Relaxed structures: In3BN4

In In3BN4, one N atom in 16 (site 1 of 2) was replaced by C or P. All runs used one cell of 32 atoms, in which the atoms and the lattice relaxed.

In3BN4 (P63mc), relaxed in r2SCAN:
{"group": "P6_3mc", "cell": {"a": 6.572, "c": 5.356}, "sites": [["B", "2b", "1/3", "2/3", 0.493], ["In", "6c", 0.1739, 0.3479, 0.002], ["N", "2b", "1/3", "2/3", 0.204], ["N", "6c", 0.197, 0.394, 0.599]]}

In3BN4 (P63mc), relaxed in HISS:
{"group": "P6_3mc", "cell": {"a": 6.512, "c": 5.298}, "sites": [["B", "2b", "1/3", "2/3", 0.0061], ["In", "6c", 0.1741, 0.3482, 0.498], ["N", "2b", "1/3", "2/3", 0.298], ["N", "6c", 0.1957, 0.3915, 0.9006]]}

C substituting for N (site 1 of 2) in In3BN4 (P63mc), 1 in 16, relaxed in r2SCAN:
32
Lattice="6.5898 -0.0238 0.0138 -3.3154 5.695 -0.0138 0.0226 -0.0131 10.7612" pbc="T T T"
In 4.862 0.974 0.014
B -0.003 3.783 0.028
N -0.017 3.791 1.568
N 1.936 1.128 2.135
N 3.266 3.43 2.135
N 4.633 1.106 2.173
B 3.276 1.89 2.71
In -0.007 1.986 2.682
In -1.595 4.702 2.665
In 1.551 4.684 2.682
N 3.275 1.89 4.275
C -1.334 4.551 4.819
N 0.002 2.228 4.852
N 1.345 4.556 4.852
In 1.69 0.976 5.39
In 4.856 0.977 5.38
In 3.274 3.72 5.39
B 0.023 3.767 5.433
N 0.039 3.758 6.988
N 4.654 1.094 7.54
N 1.969 1.105 7.555
N 3.302 3.413 7.555
In -1.556 4.679 8.037
B 3.309 1.87 8.122
In 0.014 1.951 8.073
In 1.592 4.684 8.073
N 3.322 1.863 9.668
N 0.018 2.216 10.226
N -1.33 4.549 10.205
N 1.364 4.548 10.226
In 1.738 0.966 10.746
In 3.307 3.683 10.746

C substituting for N (site 1 of 2) in In3BN4 (P63mc), 1 in 16, relaxed in PBEsol:
32
Lattice="6.561 -0.0213 0.0134 -3.299 5.6714 -0.0134 0.0218 -0.0126 10.7527" pbc="T T T"
In 4.843 0.97 0.018
B -0.003 3.769 0.021
N -0.018 3.777 1.563
N 1.932 1.126 2.134
N 3.253 3.414 2.134
N 4.608 1.106 2.171
B 3.263 1.883 2.704
In -0.007 1.979 2.684
In -1.587 4.683 2.674
In 1.545 4.666 2.684
N 3.261 1.884 4.266
N 0.002 2.226 4.847
C -1.33 4.535 4.819
N 1.335 4.535 4.847
In 1.683 0.97 5.387
In 4.836 0.975 5.377
In 3.264 3.708 5.387
B 0.026 3.752 5.422
N 0.039 3.744 6.976
N 1.966 1.104 7.548
N 4.629 1.094 7.533
N 3.289 3.396 7.548
In -1.55 4.661 8.033
In 0.014 1.942 8.069
B 3.295 1.864 8.11
In 1.587 4.667 8.069
N 3.308 1.857 9.656
N 0.018 2.213 10.217
N -1.318 4.528 10.196
N 1.354 4.528 10.217
In 1.731 0.962 10.742
In 3.294 3.67 10.742

C substituting for N (site 1 of 2) in In3BN4 (P63mc), 1 in 16, relaxed in HSE06:
32
Lattice="6.583 -0.0452 0.0153 -3.3306 5.6785 -0.0153 0.0252 -0.0146 10.7191" pbc="T T T"
In 4.844 0.959 0.014
B -0.012 3.762 0.025
N -0.022 3.768 1.565
N 1.923 1.115 2.129
N 3.249 3.411 2.129
N 4.619 1.089 2.165
In -1.601 4.68 2.633
B 3.266 1.87 2.694
In -0.014 1.975 2.671
In 1.535 4.658 2.671
N 3.262 1.872 4.267
N -0.004 2.205 4.833
C -1.317 4.516 4.779
N 1.341 4.534 4.833
In 1.673 0.97 5.376
In 4.841 0.961 5.366
B 0.019 3.744 5.409
In 3.249 3.699 5.376
N 0.031 3.738 6.966
N 1.954 1.086 7.526
N 4.643 1.075 7.514
N 3.289 3.398 7.526
In 0.01 1.94 8.043
In -1.556 4.654 8.01
In 1.577 4.655 8.043
B 3.302 1.849 8.085
N 3.311 1.844 9.632
N 0.014 2.196 10.186
N -1.339 4.529 10.169
N 1.358 4.524 10.186
In 1.732 0.956 10.702
In 3.29 3.655 10.702

P substituting for N (site 1 of 2) in In3BN4 (P63mc), 1 in 16, relaxed in r2SCAN:
32
Lattice="6.6869 -0.0241 0.0462 -3.3643 5.779 -0.0462 0.0754 -0.0436 10.8046" pbc="T T T"
B 0.019 3.826 0.017
In 4.934 0.988 0.061
N 0.01 3.831 1.557
N 1.974 1.176 2.103
N 3.291 3.457 2.103
N 4.725 1.109 2.224
In -1.677 4.805 2.365
B 3.336 1.911 2.735
In 0.011 2.02 2.685
In 1.579 4.735 2.685
N 3.366 1.893 4.296
P -1.416 4.654 4.778
N 0.042 2.263 4.882
N 1.384 4.587 4.882
In 4.941 0.984 5.412
In 1.74 1.145 5.485
B 0.197 3.723 5.5
In 3.201 3.675 5.485
N 0.134 3.759 7.042
N 2.056 1.099 7.65
N 4.773 1.081 7.589
N 3.399 3.425 7.65
In -1.519 4.713 8.041
In 0.046 1.942 8.123
In 1.664 4.744 8.123
B 3.406 1.87 8.2
N 3.453 1.843 9.739
N -1.307 4.591 10.242
N 0.063 2.227 10.266
N 1.425 4.587 10.266
In 1.812 0.978 10.747
In 3.382 3.697 10.747

P substituting for N (site 1 of 2) in In3BN4 (P63mc), 1 in 16, relaxed in PBEsol:
32
Lattice="6.6585 -0.0246 0.0471 -3.3506 5.7541 -0.0471 0.0766 -0.0442 10.7991" pbc="T T T"
B 0.011 3.813 0.007
In 4.915 0.982 0.063
N 0.004 3.818 1.551
N 1.967 1.177 2.105
N 3.272 3.438 2.105
N 4.693 1.11 2.22
In -1.676 4.788 2.372
B 3.321 1.902 2.728
In 0.005 2.014 2.686
In 1.566 4.718 2.686
N 3.353 1.884 4.29
P -1.4 4.628 4.775
N 0.037 2.256 4.876
N 1.373 4.569 4.876
In 4.919 0.98 5.416
In 1.73 1.139 5.485
B 0.199 3.704 5.496
In 3.187 3.662 5.485
N 0.139 3.74 7.035
N 2.056 1.093 7.644
N 4.748 1.078 7.588
N 3.389 3.402 7.644
In -1.509 4.691 8.037
In 0.05 1.928 8.123
In 1.663 4.722 8.123
B 3.4 1.857 8.189
N 3.441 1.833 9.731
N -1.287 4.562 10.231
N 0.065 2.22 10.26
N 1.418 4.564 10.26
In 1.807 0.97 10.748
In 3.371 3.679 10.748

P substituting for N (site 1 of 2) in In3BN4 (P63mc), 1 in 16, relaxed in HSE06:
32
Lattice="6.6653 -0.0225 0.0456 -3.3522 5.7611 -0.0456 0.0745 -0.043 10.7561" pbc="T T T"
B 0.016 3.816 0.012
In 4.914 0.988 0.059
N 0.01 3.82 1.553
N 1.96 1.169 2.094
N 3.281 3.457 2.094
N 4.714 1.104 2.212
In -1.666 4.788 2.362
B 3.324 1.907 2.722
In 0.01 2.018 2.674
In 1.57 4.721 2.674
N 3.355 1.889 4.281
P -1.404 4.636 4.765
N 0.043 2.25 4.86
N 1.386 4.576 4.86
In 4.923 0.984 5.388
In 1.737 1.139 5.454
B 0.199 3.711 5.473
In 3.195 3.665 5.454
N 0.133 3.749 7.016
N 2.043 1.095 7.614
N 4.763 1.076 7.556
N 3.387 3.421 7.614
In -1.514 4.7 8.001
In 0.047 1.94 8.086
In 1.657 4.728 8.086
B 3.394 1.866 8.159
N 3.439 1.84 9.7
N 0.062 2.214 10.22
N -1.307 4.58 10.193
N 1.427 4.578 10.22
In 1.808 0.977 10.699
In 3.371 3.684 10.699

P substituting for N (site 1 of 2) in In3BN4 (P63mc), 1 in 16, relaxed in HISS:
32
Lattice="6.6251 -0.0235 0.0431 -3.3329 5.7258 -0.0431 0.0705 -0.0407 10.6869" pbc="T T T"
B 0.018 3.791 0.012
In 4.883 0.982 0.058
N 0.013 3.794 1.549
N 1.94 1.155 2.077
N 3.262 3.445 2.077
N 4.694 1.091 2.194
In -1.652 4.755 2.345
B 3.302 1.895 2.702
In 0.01 2.004 2.658
In 1.562 4.691 2.658
N 3.333 1.877 4.261
P -1.399 4.609 4.731
N 0.043 2.226 4.829
N 1.386 4.552 4.829
In 4.893 0.976 5.349
In 1.727 1.131 5.421
In 3.176 3.642 5.421
B 0.193 3.69 5.437
N 0.123 3.73 6.979
N 4.738 1.066 7.503
N 2.015 1.087 7.565
N 3.359 3.414 7.565
In 0.041 1.931 8.033
In -1.51 4.673 7.954
In 1.64 4.702 8.033
B 3.368 1.857 8.104
N 3.413 1.831 9.642
N -1.315 4.561 10.128
N 0.057 2.192 10.152
N 1.422 4.557 10.152
In 1.793 0.973 10.629
In 3.346 3.663 10.629
